Fe3PtPd4 (P4/mmm)

This crystal was modelled from Fe3PtNi4 (P4/mmm; itself made from Ni by substitution) by replacing Ni by Pd.

How was it computed?
We optimised the atoms and lattice with plane-wave PBEsol in VASP, keeping the symmetry. We then ran all-electron LDA (FLEUR) on the result. For comparison we relaxed it with the machine-learned potential MACE-MPA-0.

Computing times, on virtual CPUs of a shared server
Method | k-points | One run
PBEsol (VASP) | 7×7×10 | not given
LDA (FLEUR) | 7×7×10 | 14 min on 2 CPUs
MACE-MPA-0 | n/a | under 1 s on 1 CPU
One run is the wall time to compute the 8-atom cell from scratch, at fixed geometry with those k-points, plus any analysis of its bands, orbitals and charges, which differs between methods.

A machine-learned potential finds that this structure, once disturbed, distorts and gains at least 7 meV per atom. The density of states is a broadened average over interpolated bands, and can be 20% or more from the value at the Fermi level itself. Bulk Fe3PtPd4 was computed with parallel spins. At its relaxed geometry under PBEsol, the lower of two antiparallel starts ends about 40 meV per magnetic atom higher, and no other order was tried.

What does the calculation predict?
Property | PBEsol | MACE-MPA-0 | LDA
Formation energy (eV/atom) | −0.071 | −0.094 | n/a
Spin moment per atom (μB) | 1.35 | n/a | 1.32
Volume per atom (Å³) | 13.68 | 14.49 | n/a
Bulk modulus (GPa) | n/a | 181 | n/a
Density of states at E_F (states/eV per atom) | 0.80 | n/a | 0.91

It has no band gap in PBEsol, and the states at the Fermi level are mainly Fe d and Pd d.

What is known of its stability?
At 0 K, MACE-MPA-0 finds no imaginary vibration in a supercell of 64 atoms.

Where are the atoms?
The crystal is tetragonal (P4/mmm). Its primitive cell in fractional coordinates:
a, b, c = 5.361, 5.361, 3.806 Å; α, β, γ = 90°, 90°, 90°
Fe 0.5 0 0.5
Fe 0 0 0.5
Fe 0 0.5 0.5
Pd 0.7529 0.2471 0
Pd 0.7529 0.7529 0
Pd 0.2471 0.7529 0
Pd 0.2471 0.2471 0
Pt 0.5 0.5 0.5